Relaxed structures: ScNb2O6

Films of ScNb2O6 with (001) faces were cut to different thicknesses. Each has the bulk's composition, and bare surfaces. Indices refer to the conventional cell of the ordered crystal (P21/c). On the tetragonal axes of the simpler crystal in which Sc and Nb aren't told apart, (001) is of the type {201}. The in-plane lattice was held at the bulk's, and all atoms relaxed.

The (001) surface of ScNb2O6 (P21/c), 5.7 Å film, relaxed in r2SCAN:
18
Lattice="7.875 0 0 0 4.7717 0 0 0 18.0369" pbc="T T F"
O 4.248 0.732 6.773
O 1.81 3.691 6.81
O 6.686 3.691 6.81
Sc 0.311 2.845 7.916
Nb 2.886 4.662 7.893
Nb 5.611 4.662 7.893
O 1.637 1.335 8.542
O 6.86 1.335 8.542
O 4.248 3.292 8.543
O 4.248 0.906 9.494
O 1.637 3.721 9.495
O 6.86 3.721 9.495
Sc 0.311 0.459 10.121
Nb 2.886 2.276 10.144
Nb 5.611 2.276 10.144
O 1.81 1.305 11.227
O 6.686 1.305 11.227
O 4.248 3.118 11.264

The (001) surface of ScNb2O6 (P21/c), 5.7 Å film, relaxed in PBEsol:
18
Lattice="7.8418 0 0 0 4.7586 0 0 0 18.0369" pbc="T T F"
O 4.23 0.72 6.788
O 1.803 3.682 6.822
O 6.658 3.682 6.822
Sc 0.31 2.856 7.928
Nb 2.875 4.647 7.918
Nb 5.586 4.647 7.918
O 1.624 1.339 8.54
O 6.836 1.339 8.54
O 4.231 3.259 8.544
O 4.23 0.88 9.493
O 1.624 3.718 9.497
O 6.837 3.718 9.497
Sc 0.309 0.477 10.109
Nb 2.875 2.268 10.119
Nb 5.586 2.268 10.119
O 1.803 1.303 11.215
O 6.658 1.303 11.215
O 4.23 3.099 11.248

The (001) surface of ScNb2O6 (P21/c), 8.5 Å film, relaxed in r2SCAN:
27
Lattice="7.875 0 0 0 4.7717 0 0 0 20.8628" pbc="T T F"
O 6.823 3.66 6.402
O 4.021 0.527 6.83
O 1.851 3.5 7.129
Nb 5.684 4.557 7.483
Sc 0.197 2.594 7.727
O 6.372 1.408 8.073
Nb 2.745 4.718 8.172
O 4.43 3.534 8.526
O 1.186 1.006 8.66
O 7.043 3.685 9.106
O 3.805 1.168 9.589
Nb 5.484 2.307 9.828
O 2.114 3.638 9.899
Sc 0.414 0 10.431
O 6.59 1.134 10.964
Nb 3.22 2.465 11.034
O 4.899 3.604 11.274
O 1.661 1.086 11.757
O 7.518 3.765 12.203
O 4.273 1.237 12.337
Nb 5.959 0.054 12.691
O 2.332 3.364 12.79
Sc 0.632 2.178 13.135
Nb 3.02 0.215 13.38
O 6.853 1.271 13.734
O 4.683 4.244 14.033
O 1.881 1.112 14.461

The (001) surface of ScNb2O6 (P21/c), 8.5 Å film, relaxed in PBEsol:
27
Lattice="7.8418 0 0 0 4.7586 0 0 0 20.8628" pbc="T T F"
O 6.807 3.647 6.43
O 4.014 0.531 6.848
O 1.851 3.486 7.132
Nb 5.667 4.54 7.516
Sc 0.205 2.6 7.753
O 6.35 1.417 8.085
Nb 2.738 4.708 8.179
O 4.396 3.525 8.548
O 1.176 1 8.672
O 7.001 3.686 9.118
O 3.785 1.168 9.602
Nb 5.469 2.297 9.822
O 2.095 3.62 9.899
Sc 0.413 0 10.431
O 6.572 1.139 10.964
Nb 3.198 2.462 11.04
O 4.883 3.59 11.261
O 1.667 1.073 11.745
O 7.492 3.759 12.191
O 4.271 1.234 12.315
Nb 5.929 0.05 12.684
O 2.317 3.341 12.778
Sc 0.621 2.159 13.11
Nb 3 0.218 13.346
O 6.816 1.273 13.73
O 4.654 4.227 14.015
O 1.86 1.112 14.432

The (001) surface of ScNb2O6 (P21/c), 11.3 Å film, relaxed in r2SCAN:
36
Lattice="7.875 0 0 0 4.7717 0 0 0 23.6888" pbc="T T F"
O 6.764 3.701 6.374
O 3.954 0.55 6.86
O 1.824 3.49 7.139
Nb 5.635 4.585 7.477
Sc 0.127 2.624 7.697
O 6.31 1.447 8.035
Nb 2.674 4.72 8.185
O 4.402 3.527 8.502
O 1.141 1.025 8.563
O 6.959 3.715 9.06
O 3.72 1.216 9.631
Nb 5.449 2.316 9.824
O 2.11 3.713 9.93
Sc 0.399 0.058 10.502
O 6.506 1.145 10.86
Nb 3.122 2.466 11.101
O 4.84 3.606 11.242
O 1.408 1.426 11.579
O 7.504 3.812 12.109
O 4.071 1.221 12.447
Nb 5.789 0.08 12.587
O 2.405 3.531 12.829
Sc 0.637 2.444 13.187
O 6.801 1.327 13.759
Nb 3.462 4.702 13.864
O 5.191 3.602 14.058
O 1.952 1.329 14.629
O 7.77 3.411 15.126
O 4.509 1.141 15.186
Nb 6.237 2.334 15.504
O 2.601 3.833 15.654
Sc 0.91 0.238 15.991
Nb 3.276 2.199 16.212
O 7.088 1.105 16.55
O 4.958 2.936 16.829
O 2.147 1.315 17.315

The (001) surface of ScNb2O6 (P21/c), 11.3 Å film, relaxed in PBEsol:
36
Lattice="7.8418 0 0 0 4.7586 0 0 0 23.6888" pbc="T T F"
O 6.749 3.693 6.409
O 3.943 0.55 6.878
O 1.821 3.474 7.146
Nb 5.616 4.574 7.513
Sc 0.132 2.632 7.732
O 6.286 1.461 8.046
Nb 2.665 4.708 8.195
O 4.368 3.514 8.524
O 1.128 1.018 8.582
O 6.914 3.717 9.081
O 3.697 1.207 9.651
Nb 5.43 2.305 9.823
O 2.092 3.693 9.934
Sc 0.405 0.06 10.507
O 6.483 1.139 10.866
Nb 3.105 2.458 11.108
O 4.82 3.584 11.242
O 1.402 1.42 11.585
O 7.471 3.8 12.103
O 4.053 1.205 12.447
Nb 5.769 0.079 12.58
O 2.39 3.518 12.823
Sc 0.627 2.439 13.182
O 6.782 1.314 13.755
Nb 3.443 4.684 13.866
O 5.177 3.586 14.038
O 1.959 1.337 14.607
O 7.745 3.397 15.107
O 4.505 1.135 15.164
Nb 6.208 2.329 15.494
O 2.588 3.84 15.643
Sc 0.9 0.252 15.957
Nb 3.257 2.195 16.176
O 7.052 1.094 16.543
O 4.93 2.929 16.811
O 2.125 1.314 17.28
